Relaxed structures from a DFT study of interstitial Ni in La2O3 (P-3m1)

They can include metastable forms and reference structures, such as a clean host or a free molecule. Learned potentials proposed many of the starting structures, and made any amorphous part.

A periodic cell (La24NiO36, charge -1, atomic moments summing to 0.5 μB), relaxed in r2SCAN:
61
Lattice="7.8705 0 -6.1266 -3.9353 6.8161 -6.1266 3.9353 6.8161 6.1266" pbc="T T T"
O 1.995 5.689 -8.309
O 5.884 5.693 -8.328
O 3.816 9.013 -8.349
La 3.95 4.53 -7.673
La 1.914 7.944 -7.652
La 5.912 8.013 -7.711
Ni 5.892 11.07 -7.058
O 5.824 3.438 -6.183
O 0.015 6.818 -6.122
O 3.915 6.797 -6.09
O 5.913 9.684 -5.904
La 3.9 2.29 -4.651
La 5.792 5.714 -4.69
La 7.878 2.276 -4.627
La -1.969 5.695 -4.642
La 1.923 5.689 -4.646
La 7.843 9.015 -4.6
La 0.009 9.105 -4.608
La 3.94 9.053 -4.625
La 5.927 12.52 -4.624
O 5.866 1.142 -4.037
O -0.03 4.535 -3.96
O 3.857 4.53 -3.986
O 7.739 4.57 -4.024
O 1.957 7.934 -3.986
O -1.951 7.956 -4.006
O 7.88 11.343 -3.997
O 3.968 11.36 -4.019
O 5.894 7.9 -3.876
O 2.131 12.597 -2.264
O 3.91 2.278 -2.197
O 1.909 5.674 -2.196
O 5.711 5.718 -2.231
O 0.113 9.053 -2.203
O 3.911 9.101 -2.204
O 7.873 9.082 -2.176
O -0.045 2.295 -2.15
O 9.811 5.708 -2.149
La 7.536 4.525 -1.627
La 0.317 11.371 -1.608
La 1.943 1.184 -1.51
La 3.832 4.538 -1.511
La -0.05 4.572 -1.502
La 1.985 7.916 -1.5
La 9.818 7.94 -1.486
La 5.867 7.975 -1.503
La 4.006 11.343 -1.544
O 5.845 3.417 -0.097
O 5.863 10.238 -0.064
O 2.04 10.269 -0.075
O 0.134 0.072 -0.021
O 1.954 3.44 -0.006
O -0.003 6.821 -0.007
O 3.897 6.846 -0.025
O 7.7 6.914 -0.018
La 5.965 5.75 1.442
La 3.889 9.088 1.519
La 1.95 5.607 1.578
O 4.044 4.592 2.118
O 1.974 7.902 2.199
O 5.852 8.013 2.154

A periodic cell (La24NiO36, charge -1, atomic moments summing to 0.5 μB), relaxed in r2SCAN:
61
Lattice="7.8705 0 -6.1266 -3.9353 6.8161 -6.1266 3.9353 6.8161 6.1266" pbc="T T T"
O 3.977 9.058 -8.378
O 5.875 5.605 -8.269
O 1.979 5.661 -8.266
La 3.906 4.511 -7.607
La 2.003 7.941 -7.63
La 5.819 7.873 -7.566
O 2.44 9.965 -6.349
O 3.943 6.792 -6.164
O 1.974 3.422 -6.131
O 5.871 3.383 -6.063
O 7.806 6.759 -6.071
O 5.897 10.224 -6.119
O 7.825 13.612 -6.099
O -0.039 6.773 -6.031
La 3.985 2.327 -4.582
La 7.833 2.252 -4.625
La -2.016 5.587 -4.617
La 1.945 5.63 -4.605
La 5.923 5.684 -4.58
La 7.821 9.056 -4.624
La 5.941 12.493 -4.622
La -0.15 8.787 -4.499
La 3.888 9.124 -4.543
O 5.879 1.123 -3.923
O -0.02 4.523 -3.933
O 7.879 4.542 -3.95
O 3.939 4.578 -3.942
O -2.097 7.804 -3.897
O 1.977 7.814 -3.905
O 5.881 7.941 -3.925
O 7.848 11.304 -3.93
O 4.019 11.438 -3.924
O -0.077 2.256 -2.155
O 9.885 5.661 -2.198
O 7.862 9.059 -2.167
O 3.954 2.304 -2.107
O 1.943 5.649 -2.095
O 5.923 5.68 -2.129
O -0.086 8.986 -2.102
O 3.937 9.103 -2.122
O 1.973 12.612 -2.116
La 0.052 11.309 -1.574
La -0.033 4.522 -1.478
La 7.92 4.486 -1.526
La 3.928 4.58 -1.502
La 9.815 7.912 -1.519
La 1.969 7.956 -1.498
La 5.889 7.962 -1.483
La 3.925 11.377 -1.518
La 1.941 1.226 -1.441
O 1.799 3.309 0.017
O 3.938 6.968 0.02
O 1.933 10.227 0.004
O 7.867 6.905 0.076
Ni 5.166 3.824 0.932
La 1.97 5.651 1.486
La 3.881 9.089 1.509
La 6.051 5.964 1.607
O 1.925 7.921 2.148
O 3.902 4.532 2.155
O 5.898 8.147 2.266
